Relaxed structures: CaCl2

In CaCl2, every Ca atom was replaced by Mg or Sr. Each began in the structure of CaCl2, and the atoms and the lattice relaxed within its symmetry.

CaCl2 (Pnnm), relaxed in WC (GPAW):
{"group": "Pnnm", "cell": {"a": 6.22, "b": 6.414, "c": 4.136}, "sites": [["Ca", "2a", 0, 0, 0], ["Cl", "4g", 0.2256, 0.832, 0.5]]}

CaCl2 (Pnnm), relaxed in optB88-vdW (CP2K):
{"group": "Pnnm", "cell": {"a": 6.151, "b": 6.452, "c": 4.159}, "sites": [["Ca", "2a", 0, 0, 0], ["Cl", "4g", 0.2437, 0.8484, 0.5]]}

MgCl2 (Pnnm), relaxed in r2SCAN (VASP):
{"group": "Pnnm", "cell": {"a": 5.783, "b": 6.041, "c": 3.69}, "sites": [["Cl", "4g", 0.224, 0.8284, 0.5], ["Mg", "2a", 0, 0, 0]]}

SrCl2 (Pnnm), relaxed in WC (GPAW):
{"group": "Pnnm", "cell": {"a": 6.628, "b": 6.645, "c": 4.452}, "sites": [["Cl", "4g", 0.2101, 0.8221, 0.5], ["Sr", "2a", 0, 0, 0]]}

SrCl2 (Pnnm), relaxed in r2SCAN (VASP):
{"group": "Pnnm", "cell": {"a": 6.606, "b": 6.654, "c": 4.475}, "sites": [["Cl", "4g", 0.2338, 0.846, 0.5], ["Sr", "2a", 0, 0, 0]]}

SrCl2 (Pnnm), held on the lattice of CaCl2, relaxed in optB88-vdW (CP2K):
{"group": "Pnnm", "cell": {"a": 6.15, "b": 6.455, "c": 4.158}, "sites": [["Cl", "4g", 0.2271, 0.3751, 0], ["Sr", "2a", 0, 0, 0]]}
